Relaxed structures: GeSb2Te4

In GeSb2Te4, one Sb atom in 8 (site 2 of 2) was replaced by Sn or Pb. All runs used one cell of 28 atoms, in which the atoms and the lattice relaxed.

Sn substituting for Sb (site 2 of 2) in GeSb2Te4 (R3m), 1 in 8, relaxed in r2SCAN+rVV10 (VASP):
{"group": "R3m", "cell": {"a": 8.468, "c": 41.839}, "sites": [["Ge", "3a", 0, 0, 0.4277], ["Ge", "9b", 0.0009, 0.5005, 0.4294], ["Sb", "3a", 0, 0, 0.5748], ["Sb", "9b", 0.002, 0.501, 0.0033], ["Sb", "9b", 0.1667, 0.3334, 0.9064], ["Sn", "3a", 0, 0, 0.0014], ["Te", "3a", 0, 0, 0.1294], ["Te", "3a", 0, 0, 0.289], ["Te", "3a", 0, 0, 0.7116], ["Te", "3a", 0, 0, 0.8654], ["Te", "9b", 0.0003, 0.5002, 0.1293], ["Te", "9b", 0.0017, 0.5008, 0.2882], ["Te", "9b", 0.167, 0.334, 0.199], ["Te", "9b", 0.167, 0.334, 0.0447]]}

Sn substituting for Sb (site 2 of 2) in GeSb2Te4 (R3m), 1 in 8, relaxed in rev-vdW-DF2 (VASP):
{"group": "R3m", "cell": {"a": 8.525, "c": 41.383}, "sites": [["Ge", "3a", 0, 0, 0.4287], ["Ge", "9b", 0.0005, 0.5003, 0.4304], ["Sb", "3a", 0, 0, 0.5735], ["Sb", "9b", 0.0001, 0.5, 0.5716], ["Sb", "9b", 0.0018, 0.5009, 0.0032], ["Sn", "3a", 0, 0, 0.0017], ["Te", "3a", 0, 0, 0.1315], ["Te", "3a", 0, 0, 0.2884], ["Te", "3a", 0, 0, 0.7124], ["Te", "3a", 0, 0, 0.8631], ["Te", "9b", 0.0002, 0.5001, 0.1313], ["Te", "9b", 0.0021, 0.501, 0.2878], ["Te", "9b", 0.1672, 0.3343, 0.1968], ["Te", "9b", 0.1672, 0.3344, 0.0458]]}

Pb substituting for Sb (site 2 of 2) in GeSb2Te4 (R3m), 1 in 8, relaxed in r2SCAN+rVV10 (VASP):
{"group": "R3m", "cell": {"a": 8.489, "c": 41.906}, "sites": [["Ge", "3a", 0, 0, 0.9281], ["Ge", "9b", 0.0024, 0.5012, 0.9298], ["Pb", "3a", 0, 0, 0.5002], ["Sb", "3a", 0, 0, 0.0725], ["Sb", "9b", 0.0003, 0.5002, 0.0733], ["Sb", "9b", 0.0037, 0.5018, 0.5038], ["Te", "3a", 0, 0, 0.2116], ["Te", "3a", 0, 0, 0.3659], ["Te", "3a", 0, 0, 0.6291], ["Te", "3a", 0, 0, 0.7892], ["Te", "9b", 0.0023, 0.5012, 0.3653], ["Te", "9b", 0.008, 0.504, 0.7873], ["Te", "9b", 0.167, 0.334, 0.9629], ["Te", "9b", 0.1697, 0.3395, 0.5454]]}

Pb substituting for Sb (site 2 of 2) in GeSb2Te4 (R3m), 1 in 8, relaxed in rev-vdW-DF2 (VASP):
{"group": "R3m", "cell": {"a": 8.544, "c": 41.41}, "sites": [["Ge", "3a", 0, 0, 0.0709], ["Ge", "9b", 0.1676, 0.3353, 0.4027], ["Pb", "3a", 0, 0, 0.4991], ["Sb", "3a", 0, 0, 0.9284], ["Sb", "9b", 0.1668, 0.3336, 0.2615], ["Sb", "9b", 0.1682, 0.3363, 0.8298], ["Te", "3a", 0, 0, 0.2113], ["Te", "3a", 0, 0, 0.3689], ["Te", "3a", 0, 0, 0.6365], ["Te", "3a", 0, 0, 0.7876], ["Te", "9b", 0.0008, 0.5004, 0.3684], ["Te", "9b", 0.0064, 0.5032, 0.7869], ["Te", "9b", 0.1675, 0.335, 0.9701], ["Te", "9b", 0.1706, 0.3411, 0.5464]]}
